Relaxed structures: Zn3Ga2Ge3N8

In Zn3Ga2Ge3N8, one Ga atom in 4 (site 1 of 2) was replaced by Cd, In or Pb. All runs used one cell of 32 atoms, in which the atoms and the lattice relaxed.

Cd substituting for Ga (site 1 of 2) in Zn3Ga2Ge3N8 (Cmm2), 1 in 4, relaxed in r2SCAN:
32
Lattice="-6.37 0 0 0 -6.3385 0 -3.185 3.1692 9.3306" pbc="T T T"
Zn -6.37 -3.169 0.054
Cd -3.185 -3.169 0.116
Ga -6.37 0 0.073
Zn -3.185 0 0.079
N -6.37 -4.791 1.083
N -6.37 -1.548 1.083
N -3.185 -4.892 1.327
N -3.185 -1.447 1.327
Zn -4.838 -4.79 2.327
Zn -1.532 -4.79 2.327
Zn -4.838 -1.548 2.327
Zn -1.532 -1.548 2.327
N -4.847 -3.169 3.659
N -1.523 -3.169 3.659
N -4.759 0 3.745
N -1.611 0 3.745
Ga -3.185 -3.169 4.542
Ge -6.37 -3.169 4.618
Ge -3.185 0 4.619
Ga -6.37 0 4.684
N -3.185 -1.581 5.82
N -3.185 1.581 5.82
N -6.37 -1.655 5.884
N -6.37 1.655 5.884
Ge -7.983 -1.592 6.962
Ge -4.757 -1.592 6.962
Ge -7.983 1.592 6.962
Ge -4.757 1.592 6.962
N -8.017 0 7.856
N -4.723 0 7.856
N -8.021 -3.169 7.973
N -4.719 -3.169 7.973

Cd substituting for Ga (site 1 of 2) in Zn3Ga2Ge3N8 (Cmm2), 1 in 4, relaxed in PBEsol:
32
Lattice="-6.3682 0 0 0 -6.3415 0 -3.1841 3.1707 9.3017" pbc="T T T"
Zn -6.368 -3.171 0.056
Cd -3.184 -3.171 0.114
Ga -6.368 0 0.08
Zn -3.184 0 0.072
N -6.368 -4.787 1.088
N -6.368 -1.554 1.088
N -3.184 -4.892 1.317
N -3.184 -1.45 1.317
Zn -4.832 -4.792 2.317
Zn -1.536 -4.792 2.317
Zn -4.832 -1.55 2.317
Zn -1.536 -1.55 2.317
N -4.841 -3.171 3.627
N -1.527 -3.171 3.627
N -4.76 0 3.714
N -1.608 0 3.714
Ga -3.184 -3.171 4.525
Ge -6.368 -3.171 4.594
Ge -3.184 0 4.598
Ga -6.368 0 4.666
N -3.184 -1.584 5.799
N -3.184 1.584 5.799
N -6.368 -1.654 5.863
N -6.368 1.654 5.863
Ge -7.981 -1.593 6.948
Ge -4.756 -1.593 6.948
Ge -7.981 1.593 6.948
Ge -4.756 1.593 6.948
N -8.019 0 7.853
N -4.717 0 7.853
N -8.015 -3.171 7.966
N -4.721 -3.171 7.966

In substituting for Ga (site 1 of 2) in Zn3Ga2Ge3N8 (Cmm2), 1 in 4, relaxed in r2SCAN:
32
Lattice="-6.3959 0 0 0 -6.4079 0 -3.198 3.204 9.2184" pbc="T T T"
Zn -6.396 -3.204 0.093
In -3.198 -3.204 0.135
Ga -6.396 0 0.08
Zn -3.198 0 0.113
N -6.396 -4.848 1.067
N -6.396 -1.559 1.067
N -3.198 -4.888 1.257
N -3.198 -1.52 1.257
Zn -4.844 -4.842 2.283
Zn -1.552 -4.842 2.283
Zn -4.844 -1.566 2.283
Zn -1.552 -1.566 2.283
N -4.862 -3.204 3.623
N -1.534 -3.204 3.623
N -4.77 0 3.683
N -1.626 0 3.683
Ga -3.198 -3.204 4.493
Ge -6.396 -3.204 4.56
Ga -6.396 0 4.604
Ge -3.198 0 4.557
N -6.396 -1.666 5.811
N -3.198 -1.578 5.765
N -3.198 1.578 5.765
N -6.396 1.666 5.811
Ge -8.012 -1.615 6.886
Ge -4.78 -1.615 6.886
Ge -8.012 1.615 6.886
Ge -4.78 1.615 6.886
N -8.012 0 7.793
N -4.78 0 7.793
N -8.058 -3.204 7.873
N -4.734 -3.204 7.873

In substituting for Ga (site 1 of 2) in Zn3Ga2Ge3N8 (Cmm2), 1 in 4, relaxed in PBEsol:
32
Lattice="-6.3959 0 0 0 -6.4132 0 -3.198 3.2066 9.1883" pbc="T T T"
Zn -6.396 -3.207 0.089
In -3.198 -3.207 0.143
Ga -6.396 0 0.088
Zn -3.198 0 0.099
N -6.396 -4.846 1.071
N -6.396 -1.567 1.071
N -3.198 -4.9 1.253
N -3.198 -1.514 1.253
Zn -4.843 -4.845 2.276
Zn -1.553 -4.845 2.276
Zn -4.843 -1.568 2.276
Zn -1.553 -1.568 2.276
N -4.858 -3.207 3.59
N -1.538 -3.207 3.59
N -4.774 0 3.652
N -1.622 0 3.652
Ge -6.396 -3.207 4.536
Ga -3.198 -3.207 4.476
Ge -3.198 0 4.534
Ga -6.396 0 4.587
N -3.198 -1.582 5.742
N -3.198 1.582 5.742
N -6.396 -1.665 5.789
N -6.396 1.665 5.789
Ge -8.012 -1.616 6.871
Ge -4.78 -1.616 6.871
Ge -8.012 1.616 6.871
Ge -4.78 1.616 6.871
N -8.018 0 7.787
N -4.774 0 7.787
N -8.053 -3.207 7.866
N -4.739 -3.207 7.866

Pb substituting for Ga (site 1 of 2) in Zn3Ga2Ge3N8 (Cmm2), 1 in 4, relaxed in r2SCAN:
32
Lattice="-6.4049 0 0 0 -6.4566 0 -3.2024 3.2283 9.2618" pbc="T T T"
Zn -6.405 -3.228 0.073
Ga -6.405 0 0.069
Zn -3.202 0 0.051
Pb -3.202 -3.228 0.188
N -6.405 -4.885 1.059
N -6.405 -1.571 1.059
N -3.202 -4.993 1.317
N -3.202 -1.464 1.317
Zn -4.889 -4.895 2.328
Zn -1.516 -4.895 2.328
Zn -4.889 -1.562 2.328
Zn -1.516 -1.562 2.328
N -4.873 -3.228 3.621
N -1.532 -3.228 3.621
N -4.783 0 3.707
N -1.621 0 3.707
Ga -3.202 -3.228 4.501
Ge -6.405 -3.228 4.576
Ge -3.202 0 4.582
Ga -6.405 0 4.65
N -6.405 -1.686 5.825
N -3.202 -1.602 5.764
N -3.202 1.602 5.764
N -6.405 1.686 5.825
Ge -8.028 -1.636 6.912
Ge -4.782 -1.636 6.912
Ge -8.028 1.636 6.912
Ge -4.782 1.636 6.912
N -8.054 0 7.804
N -4.756 0 7.804
N -8.064 -3.228 7.91
N -4.745 -3.228 7.91

Pb substituting for Ga (site 1 of 2) in Zn3Ga2Ge3N8 (Cmm2), 1 in 4, relaxed in PBEsol:
32
Lattice="-6.4019 0 0 0 -6.4718 0 -3.201 3.2359 9.2137" pbc="T T T"
Zn -3.201 0 0.037
Zn -6.402 -3.236 0.077
Ga -6.402 0 0.076
Pb -3.201 -3.236 0.193
N -6.402 -4.892 1.061
N -6.402 -1.58 1.061
N -3.201 -5.01 1.303
N -3.201 -1.462 1.303
Zn -4.885 -4.905 2.315
Zn -1.517 -4.905 2.315
Zn -4.885 -1.567 2.315
Zn -1.517 -1.567 2.315
N -4.865 -3.236 3.582
N -1.537 -3.236 3.582
N -4.784 0 3.666
N -1.618 0 3.666
Ge -6.402 -3.236 4.544
Ga -3.201 -3.236 4.478
Ga -6.402 0 4.621
Ge -3.201 0 4.551
N -3.201 -1.605 5.731
N -3.201 1.605 5.731
N -6.402 -1.688 5.789
N -6.402 1.688 5.789
Ge -8.023 -1.64 6.886
Ge -4.78 -1.64 6.886
Ge -8.023 1.64 6.886
Ge -4.78 1.64 6.886
N -8.051 0 7.787
N -4.752 0 7.787
N -8.057 -3.236 7.887
N -4.746 -3.236 7.887
